Relaxed structures: La6Sb3As2Te

One point defect at a time was put into La6Sb3As2Te: As vacancy; La vacancy (next to 3 As and 3 Sb). The perfect cell has 36 atoms. Its lattice was held, and the atoms relaxed.

La6Sb3As2Te (C2/m), relaxed in r2SCAN:
{"group": "C2/m", "cell": {"a": 19.793, "b": 4.541, "c": 9.107, "beta": 103.19}, "sites": [["As", "4i", 0.1674, 0.5, 0.8338], ["La", "4i", 0.0055, 0.5, 0.759], ["La", "4i", 0.1704, 0, 0.0756], ["La", "4i", 0.1704, 0, 0.5967], ["Sb", "2a", 0, 0, 0], ["Sb", "4i", 0.1635, 0.5, 0.3332], ["Te", "2c", 0, 0, 0.5]]}

La6Sb3As2Te (C2/m), relaxed in PBEsol:
{"group": "C2/m", "cell": {"a": 19.487, "b": 4.471, "c": 8.964, "beta": 103.2}, "sites": [["As", "4i", 0.1675, 0.5, 0.8338], ["La", "4i", 0.0058, 0.5, 0.7578], ["La", "4i", 0.17, 0, 0.5965], ["La", "4i", 0.1703, 0, 0.0753], ["Sb", "2a", 0, 0, 0], ["Sb", "4i", 0.1632, 0.5, 0.333], ["Te", "2c", 0, 0, 0.5]]}

A neutral As vacancy in La6Sb3As2Te (C2/m), 36-atom cell, relaxed in r2SCAN:
35
Lattice="2.0769 -4.5406 -8.8672 9.8964 6.811 -0.002 9.8964 -6.811 -0.002" pbc="T T T"
Sb 11.953 -6.805 -8.867
Sb 11.956 -2.279 -8.864
La 15.195 -6.812 -8.208
La 5.207 -4.539 -8.229
La 15.195 -2.269 -8.213
As 18.211 -2.266 -7.397
As 8.31 -0.004 -7.392
La 11.356 -9.079 -6.732
La 11.497 -4.542 -6.697
La 11.357 -0.002 -6.734
Sb 14.533 -4.541 -5.909
Sb 4.638 -2.277 -5.921
Sb 14.536 0.007 -5.928
La 17.672 -4.543 -5.298
La 7.751 -6.908 -5.237
La 7.746 -2.162 -5.224
Te 10.928 -6.808 -4.442
Te 10.925 -2.271 -4.444
Te 10.938 2.268 -4.437
La 14.089 -2.26 -3.575
La 4.198 -0.001 -3.559
La 14.103 2.26 -3.592
Sb 7.357 -4.543 -2.99
Sb 17.244 -2.274 -2.953
Sb 7.343 0.007 -2.918
La 10.508 -4.535 -2.15
La 10.518 0.002 -2.132
La 10.509 4.533 -2.144
As 13.562 -4.546 -1.465
As 3.666 -2.267 -1.467
As 13.555 0.001 -1.481
La 6.681 -2.364 -0.731
La 16.567 0.003 -0.669
La 6.68 2.353 -0.714
Sb 9.897 -6.809 -0.008

A neutral As vacancy in La6Sb3As2Te (C2/m), 36-atom cell, relaxed in PBEsol:
35
Lattice="2.0449 -4.4707 -8.7274 9.7434 6.7061 -0.0021 9.7434 -6.7061 -0.0021" pbc="T T T"
Sb 11.768 -6.701 -8.727
Sb 11.77 -2.244 -8.724
La 14.957 -6.705 -8.082
La 5.124 -4.469 -8.103
La 14.957 -2.236 -8.086
As 17.926 -2.233 -7.281
As 8.178 -0.001 -7.275
La 11.172 -8.94 -6.614
La 11.31 -4.472 -6.58
La 11.173 0 -6.617
Sb 14.301 -4.471 -5.817
Sb 4.563 -2.242 -5.83
Sb 14.307 0.006 -5.837
La 7.639 -6.804 -5.154
La 17.407 -4.473 -5.213
La 7.635 -2.123 -5.141
Te 10.76 -6.704 -4.371
Te 10.757 -2.234 -4.373
Te 10.769 2.233 -4.366
La 13.864 -2.226 -3.519
La 4.123 -0.002 -3.505
La 13.876 2.225 -3.536
Sb 7.249 -4.473 -2.944
Sb 16.984 -2.24 -2.904
Sb 7.233 0.007 -2.868
La 10.355 -4.466 -2.13
La 10.364 0.002 -2.109
La 10.354 4.463 -2.122
As 13.349 0.001 -1.458
As 13.355 -4.476 -1.442
As 3.612 -2.232 -1.443
La 6.579 -2.332 -0.717
La 16.314 0.003 -0.658
La 6.577 2.318 -0.698
Sb 9.744 -6.704 -0.009

A neutral La vacancy (next to 3 As and 3 Sb) in La6Sb3As2Te (C2/m), 36-atom cell, relaxed in r2SCAN:
35
Lattice="2.0769 -4.5406 -8.8672 9.8964 6.811 -0.002 9.8964 -6.811 -0.002" pbc="T T T"
Sb 21.814 -4.537 -8.856
La 15.181 -6.856 -8.198
La 15.186 -2.24 -8.216
As 18.204 -2.26 -7.387
As 8.3 -0.015 -7.392
As 8.498 -4.54 -7.341
La 11.402 -9.093 -6.727
La 11.397 -4.541 -6.711
La 11.4 0.012 -6.73
Sb 14.548 -4.556 -5.924
Sb 4.586 -2.209 -5.882
Sb 14.499 -0.016 -5.943
La 7.723 -6.764 -5.323
La 17.652 -4.538 -5.282
La 7.714 -2.323 -5.332
Te 10.924 -6.814 -4.412
Te 10.908 -2.268 -4.423
Te 10.919 2.272 -4.426
La 14.125 -2.248 -3.612
La 14.126 2.262 -3.642
La 4.189 -0.009 -3.5
Sb 17.284 -2.274 -2.954
Sb 7.368 -4.531 -2.944
Sb 7.358 -0.008 -2.947
La 10.557 -4.565 -2.087
La 10.507 -0.006 -2.132
La 10.559 4.57 -2.079
As 13.567 -4.404 -1.599
As 3.673 -2.413 -1.587
As 13.528 0 -1.479
La 16.568 -0.003 -0.683
La 6.594 -2.23 -0.641
La 6.604 2.228 -0.65
Sb 9.875 -2.274 -0.005
Sb 9.882 2.27 -0.004

A neutral La vacancy (next to 3 As and 3 Sb) in La6Sb3As2Te (C2/m), 36-atom cell, relaxed in PBEsol:
35
Lattice="2.0449 -4.4707 -8.7274 9.7434 6.7061 -0.0021 9.7434 -6.7061 -0.0021" pbc="T T T"
Sb 11.771 -2.238 -8.727
Sb 11.773 2.238 -8.699
La 14.941 -6.741 -8.077
La 14.946 -2.219 -8.092
As 17.917 -2.228 -7.27
As 8.166 -0.014 -7.277
As 8.341 -4.469 -7.228
La 11.198 -8.948 -6.607
La 11.213 -4.473 -6.593
La 11.193 0.007 -6.609
Sb 14.274 0.015 -5.878
Sb 14.319 -4.487 -5.83
Sb 4.515 -2.202 -5.814
La 7.623 -6.666 -5.229
La 17.395 -4.47 -5.197
La 7.614 -2.28 -5.237
Te 10.744 -2.237 -4.351
Te 10.754 2.239 -4.352
Te 10.756 -6.709 -4.342
La 13.897 -2.204 -3.566
La 13.895 2.225 -3.574
La 4.115 -0.011 -3.453
Sb 7.256 -4.462 -2.893
Sb 17.016 -2.238 -2.905
Sb 7.245 -0.01 -2.902
La 10.388 -4.491 -2.069
La 10.348 -0.005 -2.11
La 10.391 4.493 -2.062
As 13.363 -4.34 -1.58
As 3.619 -2.36 -1.549
As 13.333 -0.001 -1.46
La 16.324 -0.003 -0.661
La 6.505 -2.2 -0.628
La 6.515 2.197 -0.639
Sb 9.72 -2.238 -0.003
